Relaxed structures: ZnIn2GeN4

In ZnIn2GeN4, every Zn atom was replaced by Mg or Cd. Each began in the structure of ZnIn2GeN4, and the atoms and the lattice relaxed within its symmetry.

ZnIn2GeN4 (I-42m), relaxed in r2SCAN (our DFT code):
{"group": "I-42m", "cell": {"a": 4.774, "c": 9.396}, "sites": [["Ge", "2b", 0, 0, 0.5], ["In", "4d", 0, 0.5, 0.25], ["N", "8i", 0.2318, 0.2318, 0.6104], ["Zn", "2a", 0, 0, 0]]}

ZnIn2GeN4 (I-42m), relaxed in r2SCAN+rVV10+SOC (our DFT code):
{"group": "I-42m", "cell": {"a": 4.76, "c": 9.372}, "sites": [["Ge", "2b", 0, 0, 0.5], ["In", "4d", 0, 0.5, 0.25], ["N", "8i", 0.2322, 0.2322, 0.6103], ["Zn", "2a", 0, 0, 0]]}

MgIn2GeN4 (I-42m), relaxed in vdW-DF2 (VASP):
{"group": "I-42m", "cell": {"a": 4.949, "c": 9.647}, "sites": [["Ge", "2b", 0, 0, 0.5], ["In", "4d", 0, 0.5, 0.25], ["Mg", "2a", 0, 0, 0], ["N", "8i", 0.2331, 0.2331, 0.61]]}

MgIn2GeN4 (I-42m), relaxed in LDA (GPAW):
{"group": "I-42m", "cell": {"a": 4.793, "c": 9.187}, "sites": [["Ge", "2b", 0, 0, 0.5], ["In", "4d", 0, 0.5, 0.25], ["Mg", "2a", 0, 0, 0], ["N", "8i", 0.2311, 0.2311, 0.6119]]}

MgIn2GeN4 (I-42m), relaxed in r2SCAN+rVV10+SOC (our DFT code):
{"group": "I-42m", "cell": {"a": 4.828, "c": 9.265}, "sites": [["Ge", "2b", 0, 0, 0.5], ["In", "4d", 0, 0.5, 0.25], ["Mg", "2a", 0, 0, 0], ["N", "8i", 0.2298, 0.2298, 0.6108]]}

CdIn2GeN4 (I-42m), relaxed in LDA (GPAW):
{"group": "I-42m", "cell": {"a": 4.89, "c": 9.238}, "sites": [["Cd", "2a", 0, 0, 0], ["Ge", "2b", 0, 0, 0.5], ["In", "4d", 0, 0.5, 0.25], ["N", "8i", 0.219, 0.219, 0.6182]]}

CdIn2GeN4 (I-42m), relaxed in r2SCAN+rVV10+SOC (our DFT code):
{"group": "I-42m", "cell": {"a": 4.957, "c": 9.235}, "sites": [["Cd", "2a", 0, 0, 0], ["Ge", "2b", 0, 0, 0.5], ["In", "4d", 0, 0.5, 0.25], ["N", "8i", 0.2161, 0.2161, 0.6179]]}

CdIn2GeN4 (I-42m), held on the lattice of ZnIn2GeN4, relaxed in r2SCAN (our DFT code):
{"group": "I-42m", "cell": {"a": 4.774, "c": 9.396}, "sites": [["Cd", "2a", 0, 0, 0], ["Ge", "2b", 0, 0, 0.5], ["In", "4d", 0, 0.5, 0.25], ["N", "8i", 0.2172, 0.2172, 0.6176]]}

CdIn2GeN4 (I-42m), held on the lattice of ZnIn2GeN4, relaxed in PBEsol (our DFT code):
{"group": "I-42m", "cell": {"a": 4.761, "c": 9.395}, "sites": [["Cd", "2a", 0, 0, 0], ["Ge", "2b", 0, 0, 0.5], ["In", "4d", 0, 0.5, 0.25], ["N", "8i", 0.2188, 0.2188, 0.6175]]}

CdIn2GeN4 (I-42m), held on the lattice of ZnIn2GeN4, relaxed in vdW-DF2 (VASP):
{"group": "I-42m", "cell": {"a": 4.929, "c": 9.713}, "sites": [["Cd", "2a", 0, 0, 0], ["Ge", "2b", 0, 0, 0.5], ["In", "4d", 0, 0.5, 0.25], ["N", "8i", 0.217, 0.217, 0.6181]]}

CdIn2GeN4 (I-42m), held on the lattice of ZnIn2GeN4, relaxed in LDA (GPAW):
{"group": "I-42m", "cell": {"a": 4.707, "c": 9.322}, "sites": [["Cd", "2a", 0, 0, 0], ["Ge", "2b", 0, 0, 0.5], ["In", "4d", 0, 0.5, 0.25], ["N", "8i", 0.2204, 0.2204, 0.618]]}

CdIn2GeN4 (I-42m), held on the lattice of ZnIn2GeN4, relaxed in r2SCAN+rVV10+SOC (our DFT code):
{"group": "I-42m", "cell": {"a": 4.76, "c": 9.372}, "sites": [["Cd", "2a", 0, 0, 0], ["Ge", "2b", 0, 0, 0.5], ["In", "4d", 0, 0.5, 0.25], ["N", "8i", 0.2175, 0.2175, 0.6175]]}
